Relaxed structures: NaSn3

A uniaxial stress strained NaSn3 along [001]. Positive strain is tensile. The atoms and the rest of the lattice relaxed, so that the only stress is the imposed one.

NaSn3 (Pm-3m), unstable to distortion according to a learned potential, relaxed in LDA (CP2K):
{"group": "Pm-3m", "cell": {"a": 4.637}, "sites": [["Na", "1a", 0, 0, 0], ["Sn", "3c", 0, 0.5, 0.5]]}

NaSn3 (Pm-3m), -2.4% uniaxial strain along [001], relaxed in PBEsol (VASP):
{"group": "P4/mmm", "cell": {"a": 4.721, "c": 4.565}, "sites": [["Na", "1a", 0, 0, 0], ["Sn", "1c", 0.5, 0.5, 0], ["Sn", "2e", 0, 0.5, 0.5]]}

NaSn3 (Pm-3m), -2.4% uniaxial strain along [001], relaxed in r2SCAN (VASP):
{"group": "P4/mmm", "cell": {"a": 4.753, "c": 4.598}, "sites": [["Na", "1a", 0, 0, 0], ["Sn", "1c", 0.5, 0.5, 0], ["Sn", "2e", 0, 0.5, 0.5]]}

NaSn3 (Pm-3m), -2.4% uniaxial strain along [001], relaxed in LDA (CP2K):
{"group": "P4/mmm", "cell": {"a": 4.681, "c": 4.526}, "sites": [["Na", "1a", 0, 0, 0], ["Sn", "1c", 0.5, 0.5, 0], ["Sn", "2e", 0, 0.5, 0.5]]}

NaSn3 (Pm-3m), -1.2% uniaxial strain along [001], relaxed in PBEsol (VASP):
{"group": "P4/mmm", "cell": {"a": 4.697, "c": 4.622}, "sites": [["Na", "1a", 0, 0, 0], ["Sn", "1c", 0.5, 0.5, 0], ["Sn", "2e", 0, 0.5, 0.5]]}

NaSn3 (Pm-3m), -1.2% uniaxial strain along [001], relaxed in r2SCAN (VASP):
{"group": "P4/mmm", "cell": {"a": 4.727, "c": 4.654}, "sites": [["Na", "1a", 0, 0, 0], ["Sn", "1c", 0.5, 0.5, 0], ["Sn", "2e", 0, 0.5, 0.5]]}

NaSn3 (Pm-3m), -1.2% uniaxial strain along [001], relaxed in LDA (CP2K):
{"group": "P4/mmm", "cell": {"a": 4.659, "c": 4.581}, "sites": [["Na", "1a", 0, 0, 0], ["Sn", "1c", 0.5, 0.5, 0], ["Sn", "2e", 0, 0.5, 0.5]]}

NaSn3 (Pm-3m), +1.2% uniaxial strain along [001], relaxed in PBEsol (VASP):
{"group": "P4/mmm", "cell": {"a": 4.658, "c": 4.734}, "sites": [["Na", "1a", 0, 0, 0], ["Sn", "1c", 0.5, 0.5, 0], ["Sn", "2e", 0, 0.5, 0.5]]}

NaSn3 (Pm-3m), +1.2% uniaxial strain along [001], relaxed in r2SCAN (VASP):
{"group": "P4/mmm", "cell": {"a": 4.691, "c": 4.767}, "sites": [["Na", "1a", 0, 0, 0], ["Sn", "1c", 0.5, 0.5, 0], ["Sn", "2e", 0, 0.5, 0.5]]}

NaSn3 (Pm-3m), +1.2% uniaxial strain along [001], relaxed in LDA (CP2K):
{"group": "P4/mmm", "cell": {"a": 4.616, "c": 4.693}, "sites": [["Na", "1a", 0, 0, 0], ["Sn", "1c", 0.5, 0.5, 0], ["Sn", "2e", 0, 0.5, 0.5]]}

NaSn3 (Pm-3m), +2.4% uniaxial strain along [001], relaxed in PBEsol (VASP):
{"group": "P4/mmm", "cell": {"a": 4.634, "c": 4.79}, "sites": [["Na", "1a", 0, 0, 0], ["Sn", "1c", 0.5, 0.5, 0], ["Sn", "2e", 0, 0.5, 0.5]]}

NaSn3 (Pm-3m), +2.4% uniaxial strain along [001], relaxed in r2SCAN (VASP):
{"group": "P4/mmm", "cell": {"a": 4.666, "c": 4.824}, "sites": [["Na", "1a", 0, 0, 0], ["Sn", "1c", 0.5, 0.5, 0], ["Sn", "2e", 0, 0.5, 0.5]]}

NaSn3 (Pm-3m), +2.4% uniaxial strain along [001], relaxed in LDA (CP2K):
{"group": "P4/mmm", "cell": {"a": 4.593, "c": 4.748}, "sites": [["Na", "1a", 0, 0, 0], ["Sn", "1c", 0.5, 0.5, 0], ["Sn", "2e", 0, 0.5, 0.5]]}

NaSn3 (Pm-3m), +2.4% uniaxial strain along [001], other dimensions held, relaxed in PBEsol (VASP):
{"group": "P4/mmm", "cell": {"a": 4.678, "c": 4.79}, "sites": [["Na", "1a", 0, 0, 0], ["Sn", "1c", 0.5, 0.5, 0], ["Sn", "2e", 0, 0.5, 0.5]]}

NaSn3 (Pm-3m), +2.4% uniaxial strain along [001], other dimensions held, relaxed in r2SCAN (VASP):
{"group": "P4/mmm", "cell": {"a": 4.711, "c": 4.824}, "sites": [["Na", "1a", 0, 0, 0], ["Sn", "1c", 0.5, 0.5, 0], ["Sn", "2e", 0, 0.5, 0.5]]}

NaSn3 (Pm-3m), +2.4% uniaxial strain along [001], other dimensions held, relaxed in LDA (CP2K):
{"group": "P4/mmm", "cell": {"a": 4.637, "c": 4.748}, "sites": [["Na", "1a", 0, 0, 0], ["Sn", "1c", 0.5, 0.5, 0], ["Sn", "2e", 0, 0.5, 0.5]]}
